Relaxed structures: YbFe2Ge2

In YbFe2Ge2, one Ge atom in 10 was replaced by Al, Zn or Pb. All runs used one cell of 25 atoms, in which the atoms and the lattice relaxed.

YbFe2Ge2 (I4/mmm), spin-polarized, relaxed in r2SCAN (our DFT code):
{"group": "I4/mmm", "cell": {"a": 3.898, "c": 10.922}, "sites": [["Fe", "4d", 0, 0.5, 0.25], ["Ge", "4e", 0, 0, 0.3859], ["Yb", "2a", 0, 0, 0]]}

YbFe2Ge2 (I4/mmm), spin-polarized, relaxed in SOGGA (VASP):
{"group": "I4/mmm", "cell": {"a": 3.81, "c": 10.511}, "sites": [["Fe", "4d", 0, 0.5, 0.25], ["Ge", "4e", 0, 0, 0.3789], ["Yb", "2a", 0, 0, 0]]}

YbFe2Ge2 (I4/mmm), spin-polarized, relaxed in r2SCAN+rVV10 (our DFT code):
{"group": "I4/mmm", "cell": {"a": 3.873, "c": 10.9}, "sites": [["Fe", "4d", 0, 0.5, 0.25], ["Ge", "4e", 0, 0, 0.3862], ["Yb", "2a", 0, 0, 0]]}

Zn substituting for Ge in YbFe2Ge2 (I4/mmm), 1 in 10, spin-polarized, relaxed in r2SCAN (our DFT code):
{"group": "I4", "cell": {"a": 8.669, "c": 11.019}, "sites": [["Fe", "4b", 0, 0.5, 0.0493], ["Fe", "8c", 0.0963, 0.8054, 0.049], ["Fe", "8c", 0.0982, 0.7988, 0.5509], ["Ge", "2a", 0, 0, 0.4164], ["Ge", "8c", 0.1018, 0.3007, 0.9137], ["Ge", "8c", 0.1047, 0.3018, 0.6843], ["Yb", "2a", 0, 0, 0.7987], ["Yb", "8c", 0.0999, 0.301, 0.3004], ["Zn", "2a", 0, 0, 0.1933]]}

Zn substituting for Ge in YbFe2Ge2 (I4/mmm), 1 in 10, spin-polarized, relaxed in PBEsol (our DFT code):
{"group": "I4", "cell": {"a": 8.522, "c": 10.649}, "sites": [["Fe", "4b", 0, 0.5, 0.0484], ["Fe", "8c", 0.0934, 0.8123, 0.0479], ["Fe", "8c", 0.0969, 0.7957, 0.552], ["Ge", "2a", 0, 0, 0.4258], ["Ge", "8c", 0.1017, 0.3026, 0.919], ["Ge", "8c", 0.1073, 0.3034, 0.6756], ["Yb", "2a", 0, 0, 0.7954], ["Yb", "8c", 0.1011, 0.302, 0.3011], ["Zn", "2a", 0, 0, 0.1992]]}

Zn substituting for Ge in YbFe2Ge2 (I4/mmm), 1 in 10, spin-polarized, relaxed in SOGGA (VASP):
{"group": "I4", "cell": {"a": 8.432, "c": 10.738}, "sites": [["Fe", "4b", 0, 0.5, 0.0487], ["Fe", "8c", 0.0951, 0.809, 0.0476], ["Fe", "8c", 0.0973, 0.7976, 0.5519], ["Ge", "2a", 0, 0, 0.422], ["Ge", "8c", 0.1018, 0.3029, 0.9179], ["Ge", "8c", 0.1059, 0.3034, 0.6784], ["Yb", "2a", 0, 0, 0.7972], ["Yb", "8c", 0.1009, 0.3009, 0.3006], ["Zn", "2a", 0, 0, 0.1975]]}

Zn substituting for Ge in YbFe2Ge2 (I4/mmm), 1 in 10, spin-polarized, relaxed in r2SCAN+rVV10 (our DFT code):
{"group": "I4", "cell": {"a": 8.612, "c": 10.996}, "sites": [["Fe", "4b", 0, 0.5, 0.0493], ["Fe", "8c", 0.0965, 0.8052, 0.049], ["Fe", "8c", 0.0985, 0.799, 0.551], ["Ge", "2a", 0, 0, 0.4158], ["Ge", "8c", 0.1016, 0.3007, 0.9133], ["Ge", "8c", 0.1044, 0.3019, 0.6848], ["Yb", "2a", 0, 0, 0.7986], ["Yb", "8c", 0.0999, 0.3008, 0.3003], ["Zn", "2a", 0, 0, 0.1935]]}
